Relaxed structures: EuS

In EuS, a fraction x of the S atoms was replaced by Se. Every composition used one cell of 8 atoms with 4 of these sites, and the atoms and the lattice relaxed.

Eu2SeS (P4/mmm), spin-polarized, relaxed in PBEsol (VASP):
{"group": "P4/mmm", "cell": {"a": 4.132, "c": 5.844}, "sites": [["Eu", "1a", 0, 0, 0], ["Eu", "1d", 0.5, 0.5, 0.5], ["S", "1c", 0.5, 0.5, 0], ["Se", "1b", 0, 0, 0.5]]}

EuSe (Fm-3m), spin-polarized, relaxed in PBEsol (VASP):
{"group": "Fm-3m", "cell": {"a": 5.961}, "sites": [["Eu", "4a", 0, 0, 0], ["Se", "4b", 0, 0, 0.5]]}
